Computed properties of CaCu2Al (P63/mmc)

The starting structure is a calculated one from the Alexandria database (agm002249525).

The geometry is from r2SCAN (VASP, 520 eV cutoff) under symmetry constraints. Single-point runs followed with the hybrid HSE06 (VASP). Values from PBEsol (Quantum ESPRESSO) and the machine-learned potential PET-OMAD-S follow a separate relaxation.

Computing times, on virtual CPUs of a shared Intel Xeon server
Method | k-points | One run
r2SCAN (VASP) | 11×11×4 | not given
r2SCAN (GPAW) | 11×11×4 | 2.2 min on 8 CPUs
PBEsol (Quantum ESPRESSO) | 11×11×4 | not given
SCAN (VASP) | 11×11×4 | not given
HLE17 (VASP) | 11×11×4 | not given
HSE06 (VASP) | 10×10×4 | not given
PET-OMAD-S | n/a | under 1 s on 1 CPU
One run is the wall time to compute the 8-atom cell from scratch, at fixed geometry with those k-points, plus any analysis of its bands, orbitals and charges, which differs between methods. HSE06 (VASP) takes its exact exchange from every second k-point along each axis.

HSE06 tends to make a metal's bands too wide and its moments too large, so a GGA is often nearer to measurement. The density of states is a broadened average over interpolated bands, and can be 20% or more from the value at the Fermi level itself.

The crystal is hexagonal (P63/mmc). Its primitive cell in JSON:
{"lattice_angstrom": [[4.2182, 0.0, 0.0], [-2.1091, 3.6531, 0.0], [0.0, 0.0, 10.0091]], "species": ["Al", "Al", "Ca", "Ca", "Cu", "Cu", "Cu", "Cu"], "fractional": [[0.0, 0.0, 0.0], [0.0, 0.0, 0.5], [0.3333, 0.6667, 0.25], [0.6667, 0.3333, 0.75], [0.3333, 0.6667, 0.5375], [0.6667, 0.3333, 0.4625], [0.6667, 0.3333, 0.0375], [0.3333, 0.6667, 0.9625]]}

Method | Formation energy (eV/atom) | Volume per atom (Å³) | Bulk modulus (GPa) | Density of states at E_F (states/eV per atom)
r2SCAN | −0.275 | 19.28 | n/a | 0.40
HSE06 | n/a | n/a | n/a | 0.33
PBEsol | −0.246 | 18.61 | n/a | 0.44
PET-OMAD-S | −0.239 | 18.69 | 53 | n/a

It has no band gap in r2SCAN, and the states at the Fermi level are mainly Cu d and Cu p. It has none in HSE06 either.

At 0 K, PET-OMAD-S finds no imaginary vibration in a supercell of 32 atoms.